Pt4Tl2Bi3I3 (Cm)

The starting structure is that of Pt2TlSe3 (P-3m1), with Se replaced by equal parts of Bi and I in one ordered arrangement.

How was it computed?
r2SCAN+D3(BJ): meta-GGA DFT (VASP), gave the structure
HSE06: hybrid DFT (VASP), at the r2SCAN+D3(BJ) geometry

Computing times, on virtual CPUs of a shared server
Method | k-points | One run
r2SCAN+D3(BJ) (VASP) | 4×4×4 | not given
r2SCAN+D3(BJ) (GPAW) | 4×4×4 | 12 min on 8 CPUs
HSE06 (VASP) | 2×2×2 | not given
One run is the wall time to compute the 12-atom cell from scratch, at fixed geometry with those k-points, plus any analysis of its bands, orbitals and charges, which differs between methods.

The HSE06 k-mesh misses a band edge, which was reached by a step of 0.31 eV along the r2SCAN+D3(BJ) bands. Spin-orbit coupling is left out of the properties listed below, though the crystal holds Bi, I, Pt and Tl. The formation energy's elemental references include the I2 molecule.

Where are the atoms?
{"space_group": "Cm (No. 8)", "abc_angstrom": [14.417, 7.941, 5.982], "angles": [90, 91.46, 90], "sites": [["I", "4b", 0.0843, 0.2566, 0.7506], ["I", "2a", 0.1718, 0, 0.2543], ["Pt", "2a", 0.9992, 0, 0.0062], ["Pt", "4b", 0.2502, 0.247, 0.9962], ["Pt", "2a", 0.4988, 0, 0.0073], ["Tl", "2a", 0.6667, 0, 0.2809], ["Tl", "2a", 0.3356, 0, 0.7128], ["Bi", "2a", 0.834, 0, 0.775], ["Bi", "4b", 0.4124, 0.2497, 0.2348]]}

What does the calculation predict?
Property | Method and value
Band gap (eV) | r2SCAN+D3(BJ) gives 0.14, HSE06 gives 0.29
Formation energy (eV/atom) | r2SCAN+D3(BJ) gives −0.337
Volume per atom (Å³) | r2SCAN+D3(BJ) gives 28.52

What is known of its stability?
At 0 K, the machine-learned potential PET-MAD-S 1.6+D3(BJ) finds no imaginary vibration in a supercell of 24 atoms.